Relaxed structures: Fe4Ir2GaGe

One point defect at a time was put into Fe4Ir2GaGe: Fe vacancy (site 1 of 3); Ga vacancy. The perfect cell has 32 atoms. Its lattice was held, and the atoms relaxed.

A neutral Fe vacancy (site 1 of 3) in Fe4Ir2GaGe (P-4m2), 32-atom cell, spin-polarized, relaxed in PBEsol:
{"group": "I-4m2", "cell": {"a": 8.272, "c": 11.692}, "sites": [["Fe", "2b", 0, 0, 0.5], ["Fe", "4f", 0, 0.5, 0.5011], ["Fe", "8h", 0.2496, 0.2504, 0.75], ["Fe", "8i", 0, 0.2472, 0.3753], ["Fe", "8i", 0, 0.2483, 0.8751], ["Ga", "8g", 0.2468, 0.2468, 0], ["Ge", "2c", 0, 0.5, 0.25], ["Ge", "2d", 0, 0.5, 0.75], ["Ge", "4e", 0, 0, 0.2443], ["Ir", "8i", 0, 0.2493, 0.6267], ["Ir", "8i", 0, 0.2546, 0.1278]]}

A neutral Ga vacancy in Fe4Ir2GaGe (P-4m2), 32-atom cell, spin-polarized, relaxed in PBEsol:
{"group": "I-4m2", "cell": {"a": 8.272, "c": 11.692}, "sites": [["Fe", "2c", 0, 0.5, 0.25], ["Fe", "2d", 0, 0.5, 0.75], ["Fe", "4e", 0, 0, 0.2475], ["Fe", "8g", 0.2486, 0.2486, 0], ["Fe", "8i", 0, 0.2379, 0.1186], ["Fe", "8i", 0, 0.2498, 0.6261], ["Ga", "2b", 0, 0, 0.5], ["Ga", "4f", 0, 0.5, 0.5005], ["Ge", "8h", 0.2482, 0.2518, 0.75], ["Ir", "8i", 0, 0.2452, 0.8767], ["Ir", "8i", 0, 0.2509, 0.3721]]}
